Crystal record: KYSiSe3S (P21)

This crystal was built from KYSiS4 (P21) by replacing 75% of the S by Se in an ordered pattern.

We optimised the atoms and lattice with plane-wave HSE06 in VASP, keeping the symmetry. We then ran G0W0@r2SCAN (VASP) on the result. For comparison we relaxed it with r2SCAN (VASP).

Computing times, on virtual CPUs of a shared Intel Xeon server
Method | k-points | One run
HSE06 (VASP) | 3×3×2 | 11 min on 16 CPUs
r2SCAN (VASP) | 5×4×3 | 2.7 min on 6 CPUs
G0W0@r2SCAN (VASP) | 2×2×2 | 18 min on 16 CPUs
evGW@r2SCAN (VASP) | 2×2×2 | 34 min on 16 CPUs
One run is the wall time to compute the 14-atom cell from scratch, at fixed geometry with those k-points, plus any analysis of its bands, orbitals and charges, which differs between methods. Semilocal runs correct the energies, forces and stresses of HSE06 (VASP) for a coarse k-mesh, and a single run's time leaves them out.

The G0W0@r2SCAN gap is rough, as its basis and k-mesh aren't fully converged. The formation energy's elemental references include the S8 molecule. The HSE06 k-mesh is coarse, which can put its gap about 0.05 eV off.

The crystal is monoclinic (P21). Its primitive cell in POSCAR format:
KYSiSe3S
1.0
6.6197 0 0.0161
0 6.7957 0
-2.6715 0 8.5838
Si Se S K Y
2 6 2 2 2
Direct
0.2802 0.4913 0.1704
0.7198 0.9913 0.8296
0.076 0.4251 0.9258
0.924 0.9251 0.0742
0.0807 0.4933 0.333
0.9193 0.9933 0.667
0.4748 0.7471 0.7757
0.5252 0.2471 0.2243
0.4722 0.7453 0.1868
0.5278 0.2453 0.8132
0.2447 0.0033 0.4354
0.7553 0.5033 0.5646
0.2723 0.0187 0.9502
0.7277 0.5187 0.0498

At 0 K, the machine-learned potential MACE-MPA-0 finds no imaginary vibration in a supercell of 56 atoms.

Property | Method and value
Band gap (eV) | HSE06 gives 3.41, G0W0@r2SCAN gives 4.00, r2SCAN gives 2.81
Formation energy (eV/atom) | HSE06 gives −1.445, r2SCAN gives −1.494
Volume per atom (Å³) | HSE06 gives 27.60, r2SCAN gives 27.28
Harmonic-mean electron mass (m_e) | r2SCAN gives 1.126

In HSE06 the gap is indirect; the valence edge is mainly Se p. evGW@r2SCAN tends to overestimate gaps. The self-consistent evGW@r2SCAN in the program VASP gives a band gap of 4.35 eV.